Relaxed structures: Mn2Fe3Al4

In Mn2Fe3Al4 at 12 GPa, every Al atom was replaced by Zn, Ga, In or Tl. Each began in the structure of Mn2Fe3Al4, and the atoms and the lattice relaxed at 12 GPa within its symmetry.

Mn2Fe3Al4 (P-3m1), at 12 GPa, spin-polarized, relaxed in r2SCAN (our DFT code):
{"group": "P-3m1", "cell": {"a": 4.071, "c": 7.5}, "sites": [["Al", "2c", 0, 0, 0.3311], ["Al", "2d", "1/3", "2/3", 0.8855], ["Fe", "1a", 0, 0, 0], ["Fe", "2d", "1/3", "2/3", 0.5379], ["Mn", "2d", "1/3", "2/3", 0.2109]]}

Mn2Fe3Al4 (P-3m1), at 12 GPa, spin-polarized, relaxed in rVV10 (our DFT code):
{"group": "P-3m1", "cell": {"a": 4.036, "c": 7.35}, "sites": [["Al", "2c", 0, 0, 0.3266], ["Al", "2d", "1/3", "2/3", 0.8948], ["Fe", "1a", 0, 0, 0], ["Fe", "2d", "1/3", "2/3", 0.5533], ["Mn", "2d", "1/3", "2/3", 0.2345]]}

Mn2Fe3Al4 (P-3m1), at 12 GPa, spin-polarized, relaxed in HSE06 (our DFT code):
{"group": "P-3m1", "cell": {"a": 4.138, "c": 7.673}, "sites": [["Al", "2c", 0, 0, 0.337], ["Al", "2d", "1/3", "2/3", 0.8782], ["Fe", "1a", 0, 0, 0], ["Fe", "2d", "1/3", "2/3", 0.5399], ["Mn", "2d", "1/3", "2/3", 0.2105]]}

Mn2Fe3Zn4 (P-3m1), at 12 GPa, spin-polarized, relaxed in r2SCAN (our DFT code):
{"group": "P-3m1", "cell": {"a": 4.071, "c": 7.445}, "sites": [["Fe", "1a", 0, 0, 0], ["Fe", "2d", "1/3", "2/3", 0.5432], ["Mn", "2d", "1/3", "2/3", 0.2118], ["Zn", "2c", 0, 0, 0.3389], ["Zn", "2d", "1/3", "2/3", 0.8787]]}

Mn2Fe3Zn4 (P-3m1), at 12 GPa, spin-polarized, relaxed in PBEsol (VASP):
{"group": "P-3m1", "cell": {"a": 4.014, "c": 7.324}, "sites": [["Fe", "1a", 0, 0, 0], ["Fe", "2d", "1/3", "2/3", 0.541], ["Mn", "2d", "1/3", "2/3", 0.2169], ["Zn", "2c", 0, 0, 0.3376], ["Zn", "2d", "1/3", "2/3", 0.8828]]}

Mn2Fe3Zn4 (P-3m1), at 12 GPa, spin-polarized, relaxed in rVV10 (our DFT code):
{"group": "P-3m1", "cell": {"a": 4.082, "c": 7.455}, "sites": [["Fe", "1a", 0, 0, 0], ["Fe", "2d", "1/3", "2/3", 0.5416], ["Mn", "2d", "1/3", "2/3", 0.2154], ["Zn", "2c", 0, 0, 0.3377], ["Zn", "2d", "1/3", "2/3", 0.8818]]}

Mn2Fe3Zn4 (P-3m1), at 12 GPa, spin-polarized, relaxed in HSE06 (our DFT code):
{"group": "P-3m1", "cell": {"a": 4.175, "c": 7.583}, "sites": [["Fe", "1a", 0, 0, 0], ["Fe", "2d", "1/3", "2/3", 0.5453], ["Mn", "2d", "1/3", "2/3", 0.2149], ["Zn", "2c", 0, 0, 0.3393], ["Zn", "2d", "1/3", "2/3", 0.8793]]}

Mn2Fe3Ga4 (P-3m1), at 12 GPa, spin-polarized, relaxed in r2SCAN (our DFT code):
{"group": "P-3m1", "cell": {"a": 4.082, "c": 7.595}, "sites": [["Fe", "1a", 0, 0, 0], ["Fe", "2d", "1/3", "2/3", 0.5406], ["Ga", "2c", 0, 0, 0.3375], ["Ga", "2d", "1/3", "2/3", 0.8832], ["Mn", "2d", "1/3", "2/3", 0.2106]]}

Mn2Fe3Ga4 (P-3m1), at 12 GPa, spin-polarized, relaxed in PBEsol (VASP):
{"group": "P-3m1", "cell": {"a": 4.007, "c": 7.317}, "sites": [["Fe", "1a", 0, 0, 0], ["Fe", "2d", "1/3", "2/3", 0.5556], ["Ga", "2c", 0, 0, 0.3319], ["Ga", "2d", "1/3", "2/3", 0.8941], ["Mn", "2d", "1/3", "2/3", 0.2313]]}

Mn2Fe3Ga4 (P-3m1), at 12 GPa, spin-polarized, relaxed in rVV10 (our DFT code) (doubtful):
{"group": "P-3m1", "cell": {"a": 4.081, "c": 7.538}, "sites": [["Fe", "1a", 0, 0, 0], ["Fe", "2d", "1/3", "2/3", 0.5433], ["Ga", "2c", 0, 0, 0.3327], ["Ga", "2d", "1/3", "2/3", 0.8871], ["Mn", "2d", "1/3", "2/3", 0.2159]]}

Mn2Fe3Ga4 (P-3m1), at 12 GPa, spin-polarized, relaxed in HSE06 (our DFT code):
{"group": "P-3m1", "cell": {"a": 4.148, "c": 7.71}, "sites": [["Fe", "1a", 0, 0, 0], ["Fe", "2d", "1/3", "2/3", 0.542], ["Ga", "2c", 0, 0, 0.34], ["Ga", "2d", "1/3", "2/3", 0.8785], ["Mn", "2d", "1/3", "2/3", 0.2113]]}

Mn2Fe3In4 (P-3m1), at 12 GPa, spin-polarized, relaxed in r2SCAN (our DFT code):
{"group": "P-3m1", "cell": {"a": 4.37, "c": 8.164}, "sites": [["Fe", "1a", 0, 0, 0], ["Fe", "2d", "1/3", "2/3", 0.5309], ["In", "2c", 0, 0, 0.3351], ["In", "2d", "1/3", "2/3", 0.8841], ["Mn", "2d", "1/3", "2/3", 0.2192]]}

Mn2Fe3In4 (P-3m1), at 12 GPa, spin-polarized, relaxed in PBEsol (VASP):
{"group": "P-3m1", "cell": {"a": 4.291, "c": 8.004}, "sites": [["Fe", "1a", 0, 0, 0], ["Fe", "2d", "1/3", "2/3", 0.5264], ["In", "2c", 0, 0, 0.3327], ["In", "2d", "1/3", "2/3", 0.8866], ["Mn", "2d", "1/3", "2/3", 0.219]]}

Mn2Fe3In4 (P-3m1), at 12 GPa, spin-polarized, relaxed in rVV10 (our DFT code):
{"group": "P-3m1", "cell": {"a": 4.367, "c": 8.146}, "sites": [["Fe", "1a", 0, 0, 0], ["Fe", "2d", "1/3", "2/3", 0.5262], ["In", "2c", 0, 0, 0.3327], ["In", "2d", "1/3", "2/3", 0.886], ["Mn", "2d", "1/3", "2/3", 0.2187]]}

Mn2Fe3In4 (P-3m1), at 12 GPa, spin-polarized, relaxed in HSE06 (our DFT code):
{"group": "P-3m1", "cell": {"a": 4.439, "c": 8.215}, "sites": [["Fe", "1a", 0, 0, 0], ["Fe", "2d", "1/3", "2/3", 0.533], ["In", "2c", 0, 0, 0.336], ["In", "2d", "1/3", "2/3", 0.8799], ["Mn", "2d", "1/3", "2/3", 0.2187]]}

Mn2Fe3Tl4 (P-3m1), at 12 GPa, spin-polarized, relaxed in r2SCAN (our DFT code):
{"group": "P-3m1", "cell": {"a": 4.426, "c": 8.536}, "sites": [["Fe", "1a", 0, 0, 0], ["Fe", "2d", "1/3", "2/3", 0.5256], ["Mn", "2d", "1/3", "2/3", 0.2243], ["Tl", "2c", 0, 0, 0.3367], ["Tl", "2d", "1/3", "2/3", 0.8864]]}

Mn2Fe3Tl4 (P-3m1), at 12 GPa, spin-polarized, relaxed in PBEsol (VASP):
{"group": "P-3m1", "cell": {"a": 4.337, "c": 8.345}, "sites": [["Fe", "1a", 0, 0, 0], ["Fe", "2d", "1/3", "2/3", 0.5226], ["Mn", "2d", "1/3", "2/3", 0.2226], ["Tl", "2c", 0, 0, 0.3345], ["Tl", "2d", "1/3", "2/3", 0.8885]]}

Mn2Fe3Tl4 (P-3m1), at 12 GPa, spin-polarized, relaxed in rVV10 (our DFT code):
{"group": "P-3m1", "cell": {"a": 4.423, "c": 8.561}, "sites": [["Fe", "1a", 0, 0, 0], ["Fe", "2d", "1/3", "2/3", 0.5211], ["Mn", "2d", "1/3", "2/3", 0.224], ["Tl", "2c", 0, 0, 0.3348], ["Tl", "2d", "1/3", "2/3", 0.8883]]}

Mn2Fe3Tl4 (P-3m1), at 12 GPa, spin-polarized, relaxed in HSE06 (our DFT code):
{"group": "P-3m1", "cell": {"a": 4.513, "c": 8.534}, "sites": [["Fe", "1a", 0, 0, 0], ["Fe", "2d", "1/3", "2/3", 0.5308], ["Mn", "2d", "1/3", "2/3", 0.2245], ["Tl", "2c", 0, 0, 0.3364], ["Tl", "2d", "1/3", "2/3", 0.884]]}
